Crystal record: Ag4Ge2Te5S (Cm)

This crystal was derived from Ag2GeS3 (Cmc21) by replacing 83.3% of the S by Te in an ordered pattern.

The geometry is from r2SCAN (our DFT code, 500 eV cutoff) under symmetry constraints. Values from the hybrid HSE06 (our DFT code) and PBEsol (our DFT code) follow a separate relaxation.

Computing times, on virtual CPUs of a shared AMD EPYC server
Method | k-points | One run
r2SCAN (our DFT code) | 4×4×4 | 3.4 min on 1 CPU
PBEsol (our DFT code) | 4×4×4 | 2.3 min on 1 CPU
HSE06 (our DFT code) | 3×3×3 | 4.4 min on 2 CPUs
One run is the wall time to compute the 12-atom cell from scratch, at fixed geometry with those k-points, plus any analysis of its bands, orbitals and charges, which differs between methods. Semilocal runs correct the energies, forces and stresses of HSE06 (our DFT code) for a coarse k-mesh, and a single run's time leaves them out.

Spin-orbit coupling is left out of the properties listed below, though the crystal holds Te. The formation energy's elemental references include the S8 molecule. The HSE06 k-mesh is coarse, which can put its gap about 0.05 eV off.

The crystal is monoclinic (Cm). Its primitive cell in POSCAR format:
Ag4Ge2Te5S
1.0
6.634 -3.7821 -0.0582
6.634 3.7821 0.0582
0 0.1094 7.0905
Te S Ge Ag
5 1 2 4
Direct
0.6579 0.3421 0.8539
0.9705 0.3556 0.3879
0.0256 0.6565 0.8786
0.6444 0.0295 0.3879
0.3435 0.9744 0.8786
0.3542 0.6458 0.3387
0.6416 0.3584 0.4692
0.3405 0.6595 0.9997
0.0066 0.3201 0.0032
0.0263 0.6911 0.4865
0.6799 0.9934 0.0032
0.3089 0.9737 0.4865

Band gap (eV): r2SCAN gives 0.26, HSE06 gives 0.72, PBEsol gives 0.10
Formation energy (eV/atom): r2SCAN gives −0.103, HSE06 gives −0.157, PBEsol gives −0.033
Volume per atom (Å³): r2SCAN gives 29.64, HSE06 gives 29.88, PBEsol gives 28.61
Bulk modulus (GPa): PBEsol gives 49
Harmonic-mean electron mass (m_e): HSE06 gives 0.115
Harmonic-mean hole mass (m_e): HSE06 gives 0.69

VdW-DF2 in the program VASP disagrees on the volume per atom, giving 33.82 Å³.

At 0 K, r2SCAN finds no imaginary vibration at the zone centre. Its r2SCAN energy of mixing from Ag2GeS3 and Ag2GeTe3 in the Cmc21 structure is +22 meV/atom.